Relaxed structures: HfTi4N5

Films of HfTi4N5 with (001) faces were cut to different thicknesses. Each has the bulk's composition, and bare surfaces. The in-plane lattice was held at the bulk's, and all atoms relaxed.

The (001) surface of HfTi4N5 (I4/m), 4.3 Å film, relaxed in PBE (Quantum ESPRESSO):
20
Lattice="6.8252 0 0 0 6.8252 0 0 0 15.1642" pbc="T T F"
N 2.087 0.696 6.437
N 6.129 2.087 6.437
N 0.696 4.738 6.437
N 4.738 6.129 6.437
Hf 0 0 6.465
Ti 4.072 1.362 6.638
Ti 1.362 2.753 6.638
N 3.413 3.413 6.576
Ti 5.464 4.072 6.638
Ti 2.753 5.464 6.638
Ti 2.051 0.66 8.526
Ti 6.166 2.051 8.526
Ti 0.66 4.774 8.526
Ti 4.774 6.166 8.526
N 0 0 8.588
N 4.109 1.326 8.728
N 1.326 2.716 8.728
Hf 3.413 3.413 8.699
N 5.5 4.109 8.728
N 2.716 5.5 8.728

The (001) surface of HfTi4N5 (I4/m), 6.5 Å film, relaxed in PBE (Quantum ESPRESSO):
30
Lattice="6.8252 0 0 0 6.8252 0 0 0 17.3285" pbc="T T F"
N 2.083 0.687 6.439
N 6.138 2.083 6.439
N 3.413 3.413 6.42
N 0.687 4.742 6.439
N 4.742 6.138 6.439
Hf 0 0 6.559
Ti 4.056 1.364 6.66
Ti 1.364 2.769 6.66
Ti 5.461 4.056 6.66
Ti 2.769 5.461 6.66
N 0 0 8.664
Ti 2.068 0.68 8.664
N 4.112 1.332 8.664
Ti 6.145 2.068 8.664
N 1.332 2.714 8.664
Hf 3.413 3.413 8.664
N 5.494 4.112 8.664
Ti 0.68 4.757 8.664
N 2.714 5.494 8.664
Ti 4.757 6.145 8.664
Ti 4.056 1.364 10.669
Ti 1.364 2.769 10.669
Ti 5.461 4.056 10.669
Ti 2.769 5.461 10.669
Hf 0 0 10.77
N 2.083 0.687 10.889
N 6.138 2.083 10.889
N 3.413 3.413 10.909
N 0.687 4.742 10.889
N 4.742 6.138 10.889

The (001) surface of HfTi4N5 (I4/m), 8.7 Å film, relaxed in PBE (Quantum ESPRESSO):
40
Lattice="6.8252 0 0 0 6.8252 0 0 0 19.4927" pbc="T T F"
Hf 0 0 6.526
N 2.086 0.692 6.473
N 6.133 2.086 6.473
N 3.413 3.413 6.466
N 0.692 4.739 6.473
N 4.739 6.133 6.473
Ti 4.051 1.373 6.671
Ti 1.373 2.774 6.671
Ti 5.452 4.051 6.671
Ti 2.774 5.452 6.671
N 0 0 8.566
N 4.113 1.336 8.642
N 1.336 2.712 8.642
N 5.489 4.113 8.642
N 2.712 5.489 8.642
Ti 2.072 0.664 8.731
Ti 6.161 2.072 8.731
Hf 3.413 3.413 8.722
Ti 0.664 4.753 8.731
Ti 4.753 6.161 8.731
Hf 0 0 10.771
Ti 4.076 1.34 10.761
Ti 1.34 2.749 10.761
Ti 5.485 4.076 10.761
Ti 2.749 5.485 10.761
N 2.076 0.701 10.85
N 6.125 2.076 10.85
N 3.413 3.413 10.927
N 0.701 4.749 10.85
N 4.749 6.125 10.85
Ti 2.04 0.639 12.822
Ti 6.186 2.04 12.822
Ti 0.639 4.786 12.822
Ti 4.786 6.186 12.822
N 0 0 13.027
N 4.105 1.326 13.02
N 1.326 2.72 13.02
Hf 3.413 3.413 12.967
N 5.499 4.105 13.02
N 2.72 5.499 13.02
